Relaxed structures: InGa2AlO6

Biaxial strain was applied to InGa2AlO6 in the (100) plane. Positive strain is tensile. Indices refer to the conventional cell of the ordered crystal (Cm). The atoms and the rest of the lattice relaxed, so that the only stress is the imposed one.

InGa2AlO6 (Cm), +0.5% biaxial strain in the (100) plane, relaxed in PBE (VASP):
{"group": "Cm", "cell": {"a": 12.673, "b": 3.155, "c": 5.991, "beta": 102.99}, "sites": [["Al", "2a", 0.4129, 0.5, 0.2084], ["Ga", "2a", 0.0967, 0, 0.8], ["Ga", "2a", 0.1513, 0.5, 0.3087], ["In", "2a", 0.345, 0, 0.6812], ["O", "2a", 0.0179, 0.5, 0.7507], ["O", "2a", 0.1562, 0, 0.1137], ["O", "2a", 0.1673, 0, 0.5522], ["O", "2a", 0.3255, 0.5, 0.4117], ["O", "2a", 0.3401, 0.5, 0.9186], ["O", "2a", 0.4871, 0, 0.2548]]}

InGa2AlO6 (Cm), +1% biaxial strain in the (100) plane, relaxed in PBE (VASP):
{"group": "Cm", "cell": {"a": 12.609, "b": 3.171, "c": 6.021, "beta": 103.22}, "sites": [["Al", "2a", 0.4124, 0.5, 0.2077], ["Ga", "2a", 0.0975, 0, 0.8009], ["Ga", "2a", 0.1513, 0.5, 0.3085], ["In", "2a", 0.3452, 0, 0.6811], ["O", "2a", 0.0188, 0.5, 0.7513], ["O", "2a", 0.1558, 0, 0.1146], ["O", "2a", 0.167, 0, 0.552], ["O", "2a", 0.3255, 0.5, 0.4119], ["O", "2a", 0.34, 0.5, 0.9175], ["O", "2a", 0.4865, 0, 0.2544]]}

InGa2AlO6 (Cm), +1.5% biaxial strain in the (100) plane, relaxed in PBE (VASP):
{"group": "Cm", "cell": {"a": 12.546, "b": 3.186, "c": 6.051, "beta": 103.46}, "sites": [["Al", "2a", 0.4119, 0.5, 0.2071], ["Ga", "2a", 0.0983, 0, 0.8017], ["Ga", "2a", 0.1511, 0.5, 0.3082], ["In", "2a", 0.3454, 0, 0.6812], ["O", "2a", 0.0197, 0.5, 0.752], ["O", "2a", 0.1555, 0, 0.1154], ["O", "2a", 0.1667, 0, 0.5518], ["O", "2a", 0.3255, 0.5, 0.4121], ["O", "2a", 0.34, 0.5, 0.9165], ["O", "2a", 0.4858, 0, 0.2539]]}

InGa2AlO6 (Cm), +1.5% biaxial strain in the (100) plane, other dimensions held, relaxed in PBE (VASP):
{"group": "Cm", "cell": {"a": 12.747, "b": 3.186, "c": 6.051, "beta": 102.93}, "sites": [["Al", "2a", 0.4129, 0.5, 0.2076], ["Ga", "2a", 0.0962, 0, 0.8007], ["Ga", "2a", 0.1505, 0.5, 0.309], ["In", "2a", 0.3453, 0, 0.6799], ["O", "2a", 0.0186, 0.5, 0.7507], ["O", "2a", 0.154, 0, 0.1145], ["O", "2a", 0.1677, 0, 0.554], ["O", "2a", 0.3254, 0.5, 0.4107], ["O", "2a", 0.3431, 0.5, 0.9172], ["O", "2a", 0.4863, 0, 0.2555]]}
